Trigonal In4SbAs3Sn4S4 from first principles

In4SbAs3Sn4S4 was modelled from InSbSnS (R3m) by replacing 75% of the Sb by As in an ordered pattern.

Method
Structure relaxed by r2SCAN in the program VASP. Relaxed separately: PBEsol (VASP) and the machine-learned potential SevenNet-l3i5.

Computing times, on virtual CPUs of a shared Intel Xeon server
Method | k-points | One run
r2SCAN (VASP) | 5×5×5 | 3 min on 8 CPUs
PBEsol (VASP) | 5×5×5 | 3.7 min on 4 CPUs
HSE06 (VASP) | 3×3×3 | 18 min on 16 CPUs
SevenNet-l3i5 | n/a | under 1 s on 1 CPU
One run is the wall time to compute the 16-atom cell from scratch, at fixed geometry with those k-points, plus any analysis of its bands, orbitals and charges, which differs between methods.

The formation energy's elemental references include the S8 molecule. The density of states is a broadened average over interpolated bands, and can be 20% or more from the value at the Fermi level itself.

Structure
data_In4SbAs3Sn4S4
_symmetry_space_group_name_H-M 'R3m'
_symmetry_Int_Tables_number 160
_cell_length_a 9.389
_cell_length_b 9.389
_cell_length_c 17.802
_cell_angle_alpha 90
_cell_angle_beta 90
_cell_angle_gamma 120
loop_
_atom_site_label
_atom_site_fract_x
_atom_site_fract_y
_atom_site_fract_z
S1 0.1679 0.3357 0.1938
S2 0 0 0.8606
In1 0.5067 0.0134 0.0054
In2 0 0 0.0056
Sn1 0 0 0.5335
Sn2 0.3324 0.1662 0.1955
As1 0.3327 0.1664 0.0416
Sb1 0 0 0.3728

Stability
At 0 K, SevenNet-l3i5 finds it unstable, with imaginary vibration at the zone centre (down to 43i cm⁻¹).

Properties
Method | Formation energy (eV/atom) | Volume per atom (Å³) | Density of states within 0.4 eV of E_F (states/eV per atom)
r2SCAN | −0.271 | 28.31 | 0.12
PBEsol | −0.200 | 27.28 | 0.13
SevenNet-l3i5 | −0.199 | 29.21 | n/a

It has no band gap in r2SCAN, and the states at the Fermi level are mainly S p and Sn s.